Relaxed structures: In3BAs4

In In3BAs4, every In atom was replaced by Al or Ga. Each began in the structure of In3BAs4, and the atoms and the lattice relaxed within its symmetry.

In3BAs4 (R3m), unstable to distortion according to a learned potential, relaxed in PBEsol (Quantum ESPRESSO):
{"group": "R3m", "cell": {"a": 4.089, "c": 40.696}, "sites": [["As", "3a", 0, 0, 0.0019], ["As", "3a", 0, 0, 0.2459], ["As", "3a", 0, 0, 0.4901], ["As", "3a", 0, 0, 0.7585], ["B", "3a", 0, 0, 0.4397], ["In", "3a", 0, 0, 0.1821], ["In", "3a", 0, 0, 0.6939], ["In", "3a", 0, 0, 0.9379]]}

Ga3BAs4 (R3m), relaxed in PBEsol (Quantum ESPRESSO):
{"group": "R3m", "cell": {"a": 3.853, "c": 38.068}, "sites": [["As", "3a", 0, 0, 0.244], ["As", "3a", 0, 0, 0.5067], ["As", "3a", 0, 0, 0.7526], ["As", "3a", 0, 0, 0.9985], ["B", "3a", 0, 0, 0.561], ["Ga", "3a", 0, 0, 0.0624], ["Ga", "3a", 0, 0, 0.3083], ["Ga", "3a", 0, 0, 0.8165]]}

Ga3BAs4 (R3m), held on the lattice of In3BAs4, relaxed in PBEsol (Quantum ESPRESSO):
{"group": "R3m", "cell": {"a": 4.089, "c": 40.694}, "sites": [["As", "3a", 0, 0, 0.0016], ["As", "3a", 0, 0, 0.2473], ["As", "3a", 0, 0, 0.4931], ["As", "3a", 0, 0, 0.7563], ["B", "3a", 0, 0, 0.4405], ["Ga", "3a", 0, 0, 0.1829], ["Ga", "3a", 0, 0, 0.6913], ["Ga", "3a", 0, 0, 0.937]]}
